Crystal record: MoCuNi2 (I-4m2)

MoCuNi2 was modelled from MoRuNi2 (I-4m2) by replacing Ru by Cu.

Method
The geometry is from r2SCAN (500 eV cutoff) under symmetry constraints. Values from the hybrid HSE06 follow a separate relaxation.

Computing times, on virtual CPUs of a shared AMD EPYC server
Method | k-points | One run
r2SCAN | 14×14×14 | 1.8 min on 1 CPU
r2SCAN+rVV10 | 14×14×14 | 44 s on 1 CPU
HSE06 | 11×11×11 | 48 s on 8 CPUs
One run is the wall time to compute the 4-atom cell from scratch, at fixed geometry with those k-points, plus any analysis of its bands, orbitals and charges, which differs between methods.

The properties listed below are for a state with no moment on Ni. The plasma energy is the unscreened one, from the bands' slopes on the Fermi surface, which was sampled on a fine grid of its own, and not on the k-mesh. It is not the plasmon's energy, which is shifted by transitions between bands. Among metals that have been measured, Drude fits to optical data mostly come within 10% of such values for simple and noble metals. They are up to about 40% lower for transition metals and their compounds, and lower still for strongly correlated ones. The mean over directions is a root mean square, and can be far from the value in any one direction: here the values in the basal plane and along c differ by a factor of up to 2.5. The resistivity is only the part that phonons cause in a perfect, ordered crystal, by the Boltzmann equation with harmonic phonons and no thermal expansion. In tests, half of 74 compounds measured 1.1 to 2 times r2SCAN's value, or 1.2 to 2.1 times PBEsol's, in part from their defects. A quarter measured more, carbides often several times as much, and a few about a third less than was computed. With a mean free path under about 3 nm a real metal's resistivity begins to saturate. That is left out, and may be why PBEsol puts titanium's and vanadium's about 25% high. Vanadium's is 60% high in r2SCAN, which makes its coupling too strong. The mean over directions is the inverse of the mean conductivity, and is near a polycrystal's value. HSE06 tends to make a metal's bands too wide and its moments too large, so a GGA is often nearer to measurement.

Properties
Method | Formation energy (eV/atom) | Volume per atom (Å³) | Resistivity from phonons at 300 K (mean over directions), in μΩ cm | Drude plasma energy (mean over directions), in eV
r2SCAN | 0.153 | 11.91 | 37.0 | 3.73
HSE06 | 0.291 | 11.87 | n/a | n/a

It has no band gap in r2SCAN, and the states at the Fermi level are mainly Mo d and Ni d. It has none in HSE06 either.

Stability
At 0 K, r2SCAN finds no imaginary vibration in a supercell of 500 atoms. In r2SCAN it is unstable against its elements.

Structure
The crystal is tetragonal (I-4m2). Its primitive cell in JSON:
{"lattice_angstrom": [[-1.7891, 1.7891, 3.7206], [1.7891, -1.7891, 3.7206], [1.7891, 1.7891, -3.7206]], "species": ["Ni", "Ni", "Mo", "Cu"], "fractional": [[0.5, 0.5, 0.0], [0.25, 0.75, 0.5], [0.0, 0.0, 0.0], [0.75, 0.25, 0.5]]}